Crystal record: RbFeTiO4 (Imm2)

The starting structure is that of CsAlTiO4 (Imm2), with Al replaced by Fe, and Cs replaced by Rb.

VASP relaxed the atoms and the lattice in PBE+U, with PBE PAW potentials (O, Ti_pv, Fe_pv, Rb_sv), a 520 eV cutoff, Gaussian smearing of 0.05 eV, U = 5.3 eV on Fe d and 3×3×3 k-points along the computed cell's own vectors. r2SCAN was run once at that geometry, with no U, from the same starting spins. The spins are collinear and spin–orbit coupling is left out, so no moment has an orbital part. An atom's moment is the part within a sphere round it, so the atoms' moments needn't add up to the cell's. In a test, such moments on V to Ni lay typically 0.2 to 0.4 μB from measured ordered moments. In a test, a search of spin orders like the one below ended with antiparallel spins for three in four known antiferromagnets, and with parallel ones for seven in eight ferromagnets.

Computing times, on virtual CPUs of a shared server
Method | k-points | Work | Runs | Total CPU time
PBE+U (VASP) | 3×3×3 | 1 cell of 28 atoms, relaxed | 11 | 8.2 h
r2SCAN (VASP) | 3×3×3 | 1 cell of 28 atoms, fixed geometry | 1 | 2.6 h
A total includes any relaxation, mostly from another method's geometry, and further runs for band edges, spin states, other properties or references, whose cells and meshes can differ.

A machine-learned potential finds that the relaxed structure, once disturbed, distorts and gains about 12 meV per atom or more. The PBE+U formation energy is against the pure elements, each relaxed by the same method but with no U on Fe. It includes the fitted corrections of Wang et al. (2021) that the Materials Project uses: −0.687 eV for each O and −2.256 eV for each Fe. In a test on known compounds, such values lay typically 0.05 eV per atom from measured enthalpies, and over 0.18 in one case of ten. It doesn't show whether the crystal is stable against other compounds.

The crystal is orthorhombic (Imm2). Its 28-atom cell in POSCAR format:
RbFeTiO4
1.0
2.9597 -4.5104 -5.194
-2.9597 -4.5104 5.194
-8.8791 -4.5104 -5.194
O Ti Fe Rb
16 4 4 4
Direct
0.22 0.4549 0.7539
0.9682 0.4549 0.0056
0.7913 0.0262 0.7539
0.5395 0.0262 0.0056
0.5373 0.283 0.7514
0.9656 0.7113 0.7514
0.3288 0.8424 0.8288
0.6418 0.7163 0.6418
0.72 0.4549 0.2539
0.4682 0.4549 0.5056
0.2913 0.0262 0.2539
0.0395 0.0262 0.5056
0.0373 0.283 0.2514
0.4656 0.7113 0.2514
0.8288 0.8424 0.3288
0.1418 0.7163 0.1418
0.8613 0.8668 0.6648
0.4684 0.4739 0.6648
0.3613 0.8668 0.1648
0.9684 0.4739 0.1648
0.5367 0.0325 0.8347
0.1328 0.6286 0.8347
0.0367 0.0325 0.3347
0.6328 0.6286 0.3347
0.0449 0.4103 0.5449
0.9635 0.0729 0.9635
0.5449 0.4103 0.0449
0.4635 0.0729 0.4635

Spin moments in μB, in the same order of atoms:
PBE+U: −0.09 −0.09 0.09 0.09 0.10 −0.10 0.00 0.00 0.09 0.09 −0.09 −0.09 −0.10 0.10 0.00 0.00 −0.04 0.04 0.04 −0.04 4.18 −4.18 −4.18 4.18 0.00 0.00 0.00 0.00
r2SCAN: −0.12 −0.13 0.12 0.13 0.13 −0.13 0.00 0.00 0.12 0.13 −0.12 −0.13 −0.13 0.13 0.00 0.00 −0.04 0.04 0.04 −0.04 3.94 −3.94 −3.94 3.94 0.00 0.00 0.00 0.00

Property | Method and value
Net spin moment of the 28-atom cell | PBE+U gives 0.00 μB, r2SCAN gives 0.00 μB
Formation energy | PBE+U gives −2.568 eV/atom
Volume | PBE+U gives 19.81 Å³ per atom

In PBE+U the state given has antiparallel spins that cancel, and a gap at the computed k-points. Its spins started with sizes of 5 μB on Fe. The cell was doubled to hold this order. The crystal was first relaxed from a start with parallel spins, and two other patterns of signs were then tried at that geometry. The lower lay 112 meV per atom of Fe below the first state, so it was relaxed in its turn and is the one given. The first had parallel spins, with a net moment of 20.00 μB for this cell. An order that wasn't tried may lie lower. The relaxation kept the symmetry of the atoms and their starting spins. Any distortions of under 0.02 Å were then averaged out.